Relaxed structures: FeNi7B4

Shear strain was applied to FeNi7B4 between [001] and [010]. The strain is the decrease of the right angle between them, in hundredths of a radian. Indices refer to the conventional cell of the ordered crystal (Cmm2). On the tetragonal axes of the simpler crystal in which Fe and Ni aren't told apart, [001] is of the type <110> and [010] is of the type <110>. Only the atoms relaxed in the strained cells.

FeNi7B4 (Cmm2), spin-polarized, relaxed in HSE12 (doubtful):
{"group": "Cmm2", "cell": {"a": 4.24, "b": 7.112, "c": 7.026}, "sites": [["B", "4c", 0.25, 0.25, 0.0112], ["B", "4c", 0.25, 0.25, 0.4928], ["Fe", "2b", 0, 0.5, 0.9123], ["Ni", "2a", 0, 0, 0.0809], ["Ni", "2a", 0, 0, 0.4195], ["Ni", "2b", 0, 0.5, 0.5749], ["Ni", "4e", 0, 0.1709, 0.7522], ["Ni", "4e", 0, 0.3306, 0.25]]}

FeNi7B4 (Cmm2), spin-polarized, relaxed in HSE06 (doubtful):
{"group": "Cmm2", "cell": {"a": 4.24, "b": 7.09, "c": 7.003}, "sites": [["B", "4c", 0.25, 0.25, 0.0092], ["B", "4c", 0.25, 0.25, 0.4931], ["Fe", "2b", 0, 0.5, 0.913], ["Ni", "2a", 0, 0, 0.0806], ["Ni", "2a", 0, 0, 0.4212], ["Ni", "2b", 0, 0.5, 0.5785], ["Ni", "4e", 0, 0.1715, 0.7509], ["Ni", "4e", 0, 0.3313, 0.2502]]}

FeNi7B4 (Cmm2), +1.5% shear strain between [001] and [010], spin-polarized, relaxed in PBEsol:
{"group": "Cm", "cell": {"a": 6.993, "b": 4.191, "c": 6.97, "beta": 90.86}, "sites": [["B", "4b", 0.2498, 0.25, 0.0003], ["B", "4b", 0.2502, 0.2499, 0.5011], ["Fe", "2a", 0.0004, 0.5, 0.0818], ["Ni", "2a", 0.0005, 0, 0.5812], ["Ni", "2a", 0.168, 0, 0.2504], ["Ni", "2a", 0.1686, 0.5, 0.7491], ["Ni", "2a", 0.3312, 0, 0.7498], ["Ni", "2a", 0.3321, 0.5, 0.2514], ["Ni", "2a", 0.4994, 0.5, 0.9188], ["Ni", "2a", 0.4999, 0, 0.4148]]}

FeNi7B4 (Cmm2), +1.5% shear strain between [001] and [010], spin-polarized, relaxed in HSE12 (doubtful):
{"group": "Cm", "cell": {"a": 7.113, "b": 4.241, "c": 7.026, "beta": 90.86}, "sites": [["B", "4b", 0.2498, 0.2511, 0.5072], ["B", "4b", 0.2499, 0.2484, 0.9888], ["Fe", "2a", 0.0007, 0.5, 0.0877], ["Ni", "2a", 0.0003, 0, 0.5805], ["Ni", "2a", 0.1694, 0.5, 0.7503], ["Ni", "2a", 0.1712, 0, 0.2482], ["Ni", "2a", 0.3295, 0.5, 0.2474], ["Ni", "2a", 0.3306, 0, 0.7497], ["Ni", "2a", 0.4994, 0, 0.4251], ["Ni", "2a", 0.4996, 0.5, 0.9192]]}

FeNi7B4 (Cmm2), +1.5% shear strain between [001] and [010], spin-polarized, relaxed in HSE06 (doubtful):
{"group": "Cm", "cell": {"a": 7.091, "b": 4.241, "c": 7.001, "beta": 90.86}, "sites": [["B", "4b", 0.2497, 0.2478, 0.9908], ["B", "4b", 0.25, 0.2512, 0.5069], ["Fe", "2a", 0.0009, 0.5, 0.0869], ["Ni", "2a", 0.0004, 0, 0.5788], ["Ni", "2a", 0.1687, 0.5, 0.7501], ["Ni", "2a", 0.1717, 0, 0.2496], ["Ni", "2a", 0.3287, 0.5, 0.2486], ["Ni", "2a", 0.3313, 0, 0.7496], ["Ni", "2a", 0.4993, 0.5, 0.9194], ["Ni", "2a", 0.4994, 0, 0.4215]]}

FeNi7B4 (Cmm2), +3% shear strain between [001] and [010], spin-polarized, relaxed in PBEsol:
{"group": "Cm", "cell": {"a": 6.994, "b": 4.191, "c": 6.971, "beta": 91.72}, "sites": [["B", "4b", 0.2495, 0.2501, 0.0003], ["B", "4b", 0.2504, 0.2499, 0.5011], ["Fe", "2a", 0.0008, 0.5, 0.0818], ["Ni", "2a", 0.001, 0, 0.5812], ["Ni", "2a", 0.168, 0, 0.25], ["Ni", "2a", 0.1685, 0.5, 0.7487], ["Ni", "2a", 0.3312, 0, 0.7502], ["Ni", "2a", 0.3322, 0.5, 0.2519], ["Ni", "2a", 0.4988, 0.5, 0.9187], ["Ni", "2a", 0.4999, 0, 0.4147]]}

FeNi7B4 (Cmm2), +3% shear strain between [001] and [010], spin-polarized, relaxed in HSE12 (doubtful):
{"group": "Cm", "cell": {"a": 7.113, "b": 4.241, "c": 7.027, "beta": 91.72}, "sites": [["B", "4b", 0.2495, 0.2521, 0.5072], ["B", "4b", 0.2498, 0.2469, 0.9888], ["Fe", "2a", 0.0014, 0.5, 0.0877], ["Ni", "2a", 0.0005, 0, 0.5805], ["Ni", "2a", 0.1694, 0.5, 0.7506], ["Ni", "2a", 0.1714, 0, 0.2485], ["Ni", "2a", 0.3299, 0.5, 0.247], ["Ni", "2a", 0.3307, 0, 0.7495], ["Ni", "2a", 0.4988, 0, 0.4252], ["Ni", "2a", 0.4992, 0.5, 0.9192]]}

FeNi7B4 (Cmm2), +3% shear strain between [001] and [010], spin-polarized, relaxed in HSE06 (doubtful):
{"group": "Cm", "cell": {"a": 7.091, "b": 4.241, "c": 7.002, "beta": 91.72}, "sites": [["B", "4b", 0.2497, 0.2464, 0.9908], ["B", "4b", 0.2502, 0.2536, 0.5068], ["Fe", "2a", 0.0016, 0.5, 0.087], ["Ni", "2a", 0.0011, 0, 0.5789], ["Ni", "2a", 0.1685, 0.5, 0.7503], ["Ni", "2a", 0.1716, 0, 0.25], ["Ni", "2a", 0.329, 0.5, 0.2481], ["Ni", "2a", 0.3311, 0, 0.7494], ["Ni", "2a", 0.4984, 0, 0.4216], ["Ni", "2a", 0.4988, 0.5, 0.9194]]}

FeNi7B4 (Cmm2), +4.5% shear strain between [001] and [010], spin-polarized, relaxed in PBEsol:
{"group": "Cm", "cell": {"a": 6.995, "b": 4.191, "c": 6.972, "beta": 92.58}, "sites": [["B", "4b", 0.2493, 0.2501, 0.0003], ["B", "4b", 0.2505, 0.2498, 0.5011], ["Fe", "2a", 0.0011, 0.5, 0.0818], ["Ni", "2a", 0.0015, 0, 0.5813], ["Ni", "2a", 0.168, 0, 0.2495], ["Ni", "2a", 0.1683, 0.5, 0.7483], ["Ni", "2a", 0.3312, 0, 0.7506], ["Ni", "2a", 0.3323, 0.5, 0.2523], ["Ni", "2a", 0.4982, 0.5, 0.9187], ["Ni", "2a", 0.4998, 0, 0.4146]]}

FeNi7B4 (Cmm2), +4.5% shear strain between [001] and [010], spin-polarized, relaxed in HSE12 (doubtful):
{"group": "Cm", "cell": {"a": 7.114, "b": 4.241, "c": 7.028, "beta": 92.58}, "sites": [["B", "4b", 0.2492, 0.2531, 0.5072], ["B", "4b", 0.2498, 0.2456, 0.9888], ["Fe", "2a", 0.0021, 0.5, 0.0878], ["Ni", "2a", 0.0007, 0, 0.5806], ["Ni", "2a", 0.1693, 0.5, 0.7508], ["Ni", "2a", 0.1716, 0, 0.2487], ["Ni", "2a", 0.3305, 0.5, 0.2467], ["Ni", "2a", 0.3308, 0, 0.7493], ["Ni", "2a", 0.4982, 0, 0.4251], ["Ni", "2a", 0.4989, 0.5, 0.9191]]}

FeNi7B4 (Cmm2), +4.5% shear strain between [001] and [010], spin-polarized, relaxed in HSE06 (doubtful):
{"group": "Cm", "cell": {"a": 7.092, "b": 4.241, "c": 7.003, "beta": 92.58}, "sites": [["B", "4b", 0.2496, 0.245, 0.9909], ["B", "4b", 0.2504, 0.2554, 0.5067], ["Fe", "2a", 0.0023, 0.5, 0.087], ["Ni", "2a", 0.0017, 0, 0.579], ["Ni", "2a", 0.1684, 0.5, 0.7505], ["Ni", "2a", 0.1716, 0, 0.2504], ["Ni", "2a", 0.3294, 0.5, 0.2477], ["Ni", "2a", 0.331, 0, 0.7492], ["Ni", "2a", 0.4974, 0, 0.4216], ["Ni", "2a", 0.4983, 0.5, 0.9193]]}
